Relaxed structures: LaNiCu2

Films of LaNiCu2 were cut with (001) or (110) faces. Each has the bulk's composition, and bare surfaces. Indices refer to the conventional cell of the ordered crystal (P-1). The in-plane lattice was held at the bulk's, and all atoms relaxed.

LaNiCu2 (P-1), relaxed in PBEsol:
{"group": "P-1", "cell": {"a": 4.799, "b": 5.161, "c": 6.479, "alpha": 95.57, "beta": 105.9, "gamma": 117.38}, "sites": [["Cu", "2i", 0.2712, 0.2562, 0.8507], ["Cu", "2i", 0.4012, 0.0281, 0.1608], ["La", "2i", 0.1279, 0.4204, 0.2759], ["Ni", "2i", 0.2425, 0.9944, 0.4902]]}

The (001) surface of LaNiCu2 (P-1), 12.0 Å film, relaxed in r2SCAN:
16
Lattice="4.8149 -0.0052 0 -2.3871 4.6578 0 0 0 23.2343" pbc="T T F"
Cu 3.286 0.222 6.659
Cu 0.91 1.362 6.669
La -1.504 3.121 6.762
Ni -0.304 0.787 8.644
Ni 2.098 0.785 8.684
La 0.909 3.125 9.814
Cu 3.341 1.419 10.702
Cu 0.857 0.243 10.785
Cu 2.709 3.054 12.449
Cu 0.224 1.878 12.532
La 2.656 0.171 13.42
Ni -0.945 2.515 14.591
Ni 1.467 2.512 14.551
La 0.255 0.181 16.473
Cu 2.656 1.934 16.565
Cu 0.279 3.075 16.576

The (001) surface of LaNiCu2 (P-1), 12.0 Å film, relaxed in PBEsol:
16
Lattice="4.7998 0.0008 0 -2.3738 4.5826 0 0 0 23.2343" pbc="T T F"
Cu 3.276 0.169 6.661
Cu 0.931 1.439 6.671
La -1.485 3.092 7.007
Ni -0.289 0.793 8.63
Ni 2.105 0.801 8.684
La 0.927 3.093 9.876
Cu 3.351 1.456 10.688
Cu 0.863 0.211 10.76
Cu 0.208 1.794 12.547
Cu 2.695 3.039 12.475
La 2.631 0.157 13.358
Ni 1.453 2.449 14.55
Ni -0.952 2.457 14.605
La 0.243 0.157 16.228
Cu 2.627 1.811 16.564
Cu 0.283 3.081 16.573

The (110) surface of LaNiCu2 (P-1), 12.1 Å film, relaxed in r2SCAN:
40
Lattice="6.554 0.0072 0 -0.8181 8.5405 0 0 0 23.9088" pbc="T T F"
Ni 2.84 7.711 6.827
La 2.004 3.508 6.852
Cu 5.191 7.029 7.073
La 5.1 1.318 7.213
Cu 5.597 4.526 7.166
Cu 0.919 6.25 7.254
Cu 1.529 0.204 7.42
Ni 3.334 5.539 7.702
Ni 4.11 3.488 8.785
Cu -0.012 2.969 9.129
Cu 2.293 1.954 9.387
Cu 0.279 0.431 9.537
La 2.52 7.65 9.49
Cu 1.978 4.525 9.607
La 5.68 5.853 9.705
Ni 4.689 1.604 10.15
Ni 4.645 8.216 11.421
Cu 0.468 7.722 11.714
La 3.708 3.654 11.92
Cu 0.938 5.138 11.914
Cu 3.244 0.661 11.994
La 0.474 2.144 11.989
Cu 2.897 6.617 12.194
Ni 5.273 6.13 12.488
Ni 6.048 4.201 13.758
La 4.238 8.493 14.203
Cu 2.205 1.274 14.302
Cu 3.904 5.367 14.371
La 0.845 6.689 14.419
Cu 1.889 3.844 14.522
Cu 4.195 2.83 14.78
Ni 0.072 2.311 15.124
Ni 0.849 0.259 16.207
Cu 2.654 5.595 16.489
Cu 5.14 1.28 16.743
La 5.636 4.487 16.695
Cu 2.446 8.089 16.655
Cu 4.728 7.318 16.836
La 2.179 2.29 17.057
Ni 0.525 6.628 17.081

The (110) surface of LaNiCu2 (P-1), 12.1 Å film, relaxed in PBEsol:
40
Lattice="6.4786 0.0015 0 -0.8159 8.4727 0 0 0 23.9088" pbc="T T F"
La 1.972 3.489 6.917
Ni 2.834 7.7 6.853
La 5.04 1.371 7.249
Cu 5.56 4.536 7.212
Cu 5.172 7.066 7.182
Cu 0.941 6.23 7.325
Cu 1.545 0.277 7.437
Ni 3.325 5.537 7.734
Ni 4.071 3.492 8.815
Cu 0.003 2.988 9.177
Cu 2.271 1.962 9.433
Cu 0.268 0.423 9.519
La 2.495 7.627 9.5
Cu 1.965 4.555 9.632
La 5.595 5.822 9.747
Ni 4.645 1.608 10.166
Ni 4.59 8.145 11.413
Cu 0.475 7.664 11.74
La 3.667 3.64 11.919
Cu 0.912 5.063 11.913
Cu 3.218 0.685 11.996
La 0.462 2.109 11.99
Cu 2.838 6.557 12.169
Ni 5.203 6.078 12.496
Ni 5.964 4.142 13.742
La 4.197 8.401 14.162
Cu 2.164 1.194 14.277
Cu 3.861 5.326 14.39
La 0.819 6.594 14.409
Cu 1.858 3.786 14.476
Cu 4.126 2.761 14.731
Ni 0.058 2.256 15.094
Ni 0.804 0.212 16.175
Cu 2.585 5.472 16.472
Cu 2.372 7.991 16.584
Cu 5.049 1.214 16.697
La 5.568 4.379 16.66
Cu 4.621 7.156 16.727
La 2.157 2.259 16.992
Ni 0.48 6.521 17.056
